Relaxed structures: Hg3S2Se

In Hg3S2Se at 4 GPa, every Hg atom was replaced by Mg, Zn or Pb. Each began in the structure of Hg3S2Se, and the atoms and the lattice relaxed at 4 GPa within its symmetry.

Mg3S2Se (P3m1), at 4 GPa, relaxed in PBE (Quantum ESPRESSO):
{"group": "P3m1", "cell": {"a": 4.004, "c": 9.826}, "sites": [["Mg", "1a", 0, 0, 0.9894], ["Mg", "1b", "1/3", "2/3", 0.3435], ["Mg", "1c", "2/3", "1/3", 0.6666], ["S", "1a", 0, 0, 0.7438], ["S", "1c", "2/3", "1/3", 0.4207], ["Se", "1b", "1/3", "2/3", 0.086]]}

Zn3S2Se (P3m1), at 4 GPa, relaxed in PBE (Quantum ESPRESSO):
{"group": "P3m1", "cell": {"a": 3.85, "c": 9.442}, "sites": [["S", "1a", 0, 0, 0.7444], ["S", "1c", "2/3", "1/3", 0.4206], ["Se", "1b", "1/3", "2/3", 0.0854], ["Zn", "1a", 0, 0, 0.9893], ["Zn", "1b", "1/3", "2/3", 0.3433], ["Zn", "1c", "2/3", "1/3", 0.6669]]}

Pb3S2Se (P3m1), at 4 GPa, relaxed in PBE (Quantum ESPRESSO):
{"group": "P3m1", "cell": {"a": 3.971, "c": 13.842}, "sites": [["Pb", "1a", 0, 0, 0.9811], ["Pb", "1b", "1/3", "2/3", 0.3264], ["Pb", "1c", "2/3", "1/3", 0.6538], ["S", "1a", 0, 0, 0.7588], ["S", "1c", "2/3", "1/3", 0.4312], ["Se", "1b", "1/3", "2/3", 0.0988]]}
